Computed properties of Li2TaNbSe6 (R-3)

This crystal was built from Li2TaNbO6 (R-3; itself made from LiNbO3 by substitution) by replacing O by Se.

We optimised the atoms and lattice with plane-wave PBEsol in VASP, keeping the symmetry. For comparison we relaxed it with the machine-learned potential SevenNet-l3i5.

Computing times, on virtual CPUs of a shared server
Method | k-points | One run
PBEsol (VASP) | 6×6×6 | 5.5 min on 2 CPUs
SevenNet-l3i5 | n/a | under 1 s on 1 CPU
One run is the wall time to compute the 10-atom cell from scratch, at fixed geometry with those k-points, plus any analysis of its bands, orbitals and charges, which differs between methods.

A machine-learned potential finds that this structure, once disturbed, distorts and gains at least 15 meV per atom. The density of states is a broadened average over interpolated bands, and can be 20% or more from the value at the Fermi level itself. The orbitals' densities at the program's own Fermi level add up to more than the PBEsol density of states. Two such values in three are over 10% too low, and some by half.

The crystal is trigonal, R-3 (No. 148, hexagonal axes), with a = 6.499 Å, c = 17.223 Å. Its sites are Li 6c (0, 0, 0.1809); Se 18f (0.0041, 0.3549, 0.2525); Nb 3b (0, 0, 1/2); Ta 3a (0, 0, 0).

Formation energy (eV/atom): PBEsol gives −0.756, SevenNet-l3i5 gives −0.776
Volume per atom (Å³): PBEsol gives 21.00, SevenNet-l3i5 gives 21.94
Bulk modulus (GPa): SevenNet-l3i5 gives 48
Density of states at E_F (states/eV per atom): PBEsol gives 0.14

It has no band gap in PBEsol, and the states at the Fermi level are mainly Se p and Nb d.

At 0 K, SevenNet-l3i5 finds it unstable, with imaginary vibration at the zone centre (down to 61i cm⁻¹).